Relaxed structures: Co2Al5

In Co2Al5, one Al atom in 20 (next to 10 Al and 3 Co) was replaced by In or Sn. All runs used one cell of 28 atoms, in which the atoms and the lattice relaxed.

Co2Al5 (P63/mmc), relaxed in r2SCAN:
{"group": "P6_3/mmc", "cell": {"a": 7.612, "c": 7.521}, "sites": [["Al", "2a", 0, 0, 0], ["Al", "6h", 0.0636, 0.5318, 0.25], ["Al", "12k", 0.1938, 0.3877, 0.561], ["Co", "2d", "1/3", "2/3", 0.75], ["Co", "6h", 0.1269, 0.2538, 0.25]]}

Co2Al5 (P63/mmc), relaxed in r2SCAN+rVV10:
{"group": "P6_3/mmc", "cell": {"a": 7.599, "c": 7.509}, "sites": [["Al", "2a", 0, 0, 0], ["Al", "6h", 0.0639, 0.532, 0.75], ["Al", "12k", 0.1939, 0.3879, 0.0608], ["Co", "2c", "1/3", "2/3", 0.25], ["Co", "6h", 0.1267, 0.2533, 0.75]]}

Co2Al5 (P63/mmc), relaxed in HISS:
{"group": "P6_3/mmc", "cell": {"a": 7.547, "c": 7.479}, "sites": [["Al", "2a", 0, 0, 0], ["Al", "6h", 0.067, 0.5335, 0.25], ["Al", "12k", 0.1943, 0.3886, 0.5613], ["Co", "2d", "1/3", "2/3", 0.75], ["Co", "6h", 0.1278, 0.2555, 0.25]]}

Co2Al5 (P63/mmc), relaxed in HSE06:
{"group": "P6_3/mmc", "cell": {"a": 7.588, "c": 7.516}, "sites": [["Al", "2a", 0, 0, 0], ["Al", "6h", 0.0663, 0.5331, 0.25], ["Al", "12k", 0.1943, 0.3886, 0.5609], ["Co", "2d", "1/3", "2/3", 0.75], ["Co", "6h", 0.1278, 0.2557, 0.25]]}

In substituting for Al (next to 10 Al and 3 Co) in Co2Al5 (P63/mmc), 1 in 20, relaxed in r2SCAN:
{"group": "Amm2", "cell": {"a": 7.532, "b": 7.715, "c": 13.213}, "sites": [["Al", "2b", 0.5, 0, 0.53], ["Al", "4c", 0.189, 0, 0.8059], ["Al", "4c", 0.2509, 0, 0.0012], ["Al", "4c", 0.3108, 0, 0.1961], ["Al", "4d", 0, 0.2072, 0.2651], ["Al", "4e", 0.5, 0.2024, 0.7335], ["Al", "8f", 0.1902, 0.2129, 0.5989], ["Al", "8f", 0.3155, 0.216, 0.4028], ["Co", "2a", 0, 0, 0.1291], ["Co", "2a", 0, 0, 0.6661], ["Co", "2b", 0.5, 0, 0.3357], ["Co", "2b", 0.5, 0, 0.8724], ["Co", "4d", 0, 0.1775, 0.935], ["Co", "4e", 0.5, 0.191, 0.0634], ["In", "2a", 0, 0, 0.4591]]}

In substituting for Al (next to 10 Al and 3 Co) in Co2Al5 (P63/mmc), 1 in 20, relaxed in PBEsol:
{"group": "Amm2", "cell": {"a": 7.533, "b": 7.702, "c": 13.208}, "sites": [["Al", "2b", 0.5, 0, 0.5309], ["Al", "4c", 0.1895, 0, 0.8056], ["Al", "4c", 0.2511, 0, 0.0013], ["Al", "4c", 0.3101, 0, 0.1965], ["Al", "4d", 0, 0.2059, 0.2653], ["Al", "4e", 0.5, 0.2011, 0.7332], ["Al", "8f", 0.1908, 0.2118, 0.599], ["Al", "8f", 0.3147, 0.2148, 0.4027], ["Co", "2a", 0, 0, 0.1289], ["Co", "2a", 0, 0, 0.6662], ["Co", "2b", 0.5, 0, 0.3355], ["Co", "2b", 0.5, 0, 0.8725], ["Co", "4d", 0, 0.1775, 0.9348], ["Co", "4e", 0.5, 0.1912, 0.0634], ["In", "2a", 0, 0, 0.459]]}

In substituting for Al (next to 10 Al and 3 Co) in Co2Al5 (P63/mmc), 1 in 20, relaxed in r2SCAN+rVV10:
{"group": "Amm2", "cell": {"a": 7.52, "b": 7.701, "c": 13.186}, "sites": [["Al", "2b", 0.5, 0, 0.5302], ["Al", "4c", 0.1892, 0, 0.8058], ["Al", "4c", 0.251, 0, 0.0012], ["Al", "4c", 0.3107, 0, 0.1962], ["Al", "4d", 0, 0.2069, 0.2652], ["Al", "4e", 0.5, 0.2022, 0.7334], ["Al", "8f", 0.1903, 0.2128, 0.599], ["Al", "8f", 0.3153, 0.2157, 0.4028], ["Co", "2a", 0, 0, 0.1288], ["Co", "2a", 0, 0, 0.6661], ["Co", "2b", 0.5, 0, 0.3357], ["Co", "2b", 0.5, 0, 0.8726], ["Co", "4d", 0, 0.1773, 0.9352], ["Co", "4e", 0.5, 0.1907, 0.0633], ["In", "2a", 0, 0, 0.459]]}

In substituting for Al (next to 10 Al and 3 Co) in Co2Al5 (P63/mmc), 1 in 20, relaxed in HISS:
{"group": "Amm2", "cell": {"a": 7.491, "b": 7.643, "c": 13.102}, "sites": [["Al", "2b", 0.5, 0, 0.5316], ["Al", "4c", 0.1885, 0, 0.8056], ["Al", "4c", 0.2504, 0, 0.0011], ["Al", "4c", 0.3108, 0, 0.1966], ["Al", "4d", 0, 0.2047, 0.2658], ["Al", "4e", 0.5, 0.1996, 0.7325], ["Al", "8f", 0.1901, 0.212, 0.5993], ["Al", "8f", 0.3153, 0.2147, 0.4026], ["Co", "2a", 0, 0, 0.1299], ["Co", "2a", 0, 0, 0.6663], ["Co", "2b", 0.5, 0, 0.3353], ["Co", "2b", 0.5, 0, 0.8718], ["Co", "4d", 0, 0.1779, 0.934], ["Co", "4e", 0.5, 0.1924, 0.0636], ["In", "2a", 0, 0, 0.4591]]}

In substituting for Al (next to 10 Al and 3 Co) in Co2Al5 (P63/mmc), 1 in 20, relaxed in HSE06:
{"group": "Amm2", "cell": {"a": 7.526, "b": 7.685, "c": 13.176}, "sites": [["Al", "2b", 0.5, 0, 0.5312], ["Al", "4c", 0.1888, 0, 0.8056], ["Al", "4c", 0.2504, 0, 0.0013], ["Al", "4c", 0.3105, 0, 0.1966], ["Al", "4d", 0, 0.2054, 0.2656], ["Al", "4e", 0.5, 0.2, 0.7327], ["Al", "8f", 0.1905, 0.2118, 0.5993], ["Al", "8f", 0.3152, 0.2149, 0.4026], ["Co", "2a", 0, 0, 0.13], ["Co", "2a", 0, 0, 0.6663], ["Co", "2b", 0.5, 0, 0.3355], ["Co", "2b", 0.5, 0, 0.8716], ["Co", "4d", 0, 0.178, 0.934], ["Co", "4e", 0.5, 0.1926, 0.0637], ["In", "2a", 0, 0, 0.4589]]}

Sn substituting for Al (next to 10 Al and 3 Co) in Co2Al5 (P63/mmc), 1 in 20, relaxed in r2SCAN:
{"group": "Amm2", "cell": {"a": 7.535, "b": 7.7, "c": 13.253}, "sites": [["Al", "2b", 0.5, 0, 0.5294], ["Al", "4c", 0.1891, 0, 0.8053], ["Al", "4c", 0.2503, 0, 0.001], ["Al", "4c", 0.3109, 0, 0.1961], ["Al", "4d", 0, 0.2091, 0.2634], ["Al", "4e", 0.5, 0.2033, 0.734], ["Al", "8f", 0.1929, 0.2138, 0.6001], ["Al", "8f", 0.3161, 0.2156, 0.4026], ["Co", "2a", 0, 0, 0.1285], ["Co", "2a", 0, 0, 0.6645], ["Co", "2b", 0.5, 0, 0.3351], ["Co", "2b", 0.5, 0, 0.8728], ["Co", "4d", 0, 0.1816, 0.9343], ["Co", "4e", 0.5, 0.1911, 0.0632], ["Sn", "2a", 0, 0, 0.4643]]}

Sn substituting for Al (next to 10 Al and 3 Co) in Co2Al5 (P63/mmc), 1 in 20, relaxed in PBEsol:
{"group": "Amm2", "cell": {"a": 7.533, "b": 7.692, "c": 13.248}, "sites": [["Al", "2a", 0, 0, 0.4697], ["Al", "4c", 0.19, 0, 0.8033], ["Al", "4c", 0.2497, 0, 0.999], ["Al", "4c", 0.3104, 0, 0.195], ["Al", "4d", 0, 0.2018, 0.2664], ["Al", "4e", 0.5, 0.2077, 0.7363], ["Al", "8f", 0.1847, 0.2147, 0.5976], ["Al", "8f", 0.3063, 0.2127, 0.3998], ["Co", "2a", 0, 0, 0.1273], ["Co", "2a", 0, 0, 0.6649], ["Co", "2b", 0.5, 0, 0.3355], ["Co", "2b", 0.5, 0, 0.8716], ["Co", "4d", 0, 0.1913, 0.9368], ["Co", "4e", 0.5, 0.1816, 0.066], ["Sn", "2b", 0.5, 0, 0.5362]]}

Sn substituting for Al (next to 10 Al and 3 Co) in Co2Al5 (P63/mmc), 1 in 20, relaxed in r2SCAN+rVV10:
{"group": "Amm2", "cell": {"a": 7.523, "b": 7.686, "c": 13.227}, "sites": [["Al", "2b", 0.5, 0, 0.5296], ["Al", "4c", 0.1893, 0, 0.8052], ["Al", "4c", 0.2503, 0, 0.001], ["Al", "4c", 0.3107, 0, 0.1962], ["Al", "4d", 0, 0.2087, 0.2636], ["Al", "4e", 0.5, 0.203, 0.7339], ["Al", "8f", 0.1931, 0.2136, 0.6001], ["Al", "8f", 0.3159, 0.2154, 0.4026], ["Co", "2a", 0, 0, 0.1282], ["Co", "2a", 0, 0, 0.6645], ["Co", "2b", 0.5, 0, 0.3351], ["Co", "2b", 0.5, 0, 0.873], ["Co", "4d", 0, 0.1814, 0.9344], ["Co", "4e", 0.5, 0.1907, 0.0631], ["Sn", "2a", 0, 0, 0.4642]]}

Sn substituting for Al (next to 10 Al and 3 Co) in Co2Al5 (P63/mmc), 1 in 20, relaxed in HISS:
{"group": "Amm2", "cell": {"a": 7.489, "b": 7.629, "c": 13.145}, "sites": [["Al", "2b", 0.5, 0, 0.5308], ["Al", "4c", 0.1886, 0, 0.8047], ["Al", "4c", 0.2504, 0, 0.001], ["Al", "4c", 0.3108, 0, 0.1967], ["Al", "4d", 0, 0.2068, 0.2641], ["Al", "4e", 0.5, 0.2005, 0.7331], ["Al", "8f", 0.193, 0.2128, 0.6005], ["Al", "8f", 0.316, 0.2143, 0.4023], ["Co", "2a", 0, 0, 0.129], ["Co", "2a", 0, 0, 0.6644], ["Co", "2b", 0.5, 0, 0.3347], ["Co", "2b", 0.5, 0, 0.8724], ["Co", "4d", 0, 0.1815, 0.9337], ["Co", "4e", 0.5, 0.1925, 0.0634], ["Sn", "2a", 0, 0, 0.4642]]}

Sn substituting for Al (next to 10 Al and 3 Co) in Co2Al5 (P63/mmc), 1 in 20, relaxed in HSE06:
{"group": "Amm2", "cell": {"a": 7.526, "b": 7.671, "c": 13.219}, "sites": [["Al", "2b", 0.5, 0, 0.5305], ["Al", "4c", 0.189, 0, 0.8048], ["Al", "4c", 0.2502, 0, 0.0011], ["Al", "4c", 0.3105, 0, 0.1968], ["Al", "4d", 0, 0.2073, 0.2639], ["Al", "4e", 0.5, 0.201, 0.7333], ["Al", "8f", 0.1934, 0.2126, 0.6005], ["Al", "8f", 0.3158, 0.2145, 0.4023], ["Co", "2a", 0, 0, 0.1292], ["Co", "2a", 0, 0, 0.6645], ["Co", "2b", 0.5, 0, 0.3348], ["Co", "2b", 0.5, 0, 0.8722], ["Co", "4d", 0, 0.1818, 0.9334], ["Co", "4e", 0.5, 0.1926, 0.0635], ["Sn", "2a", 0, 0, 0.464]]}
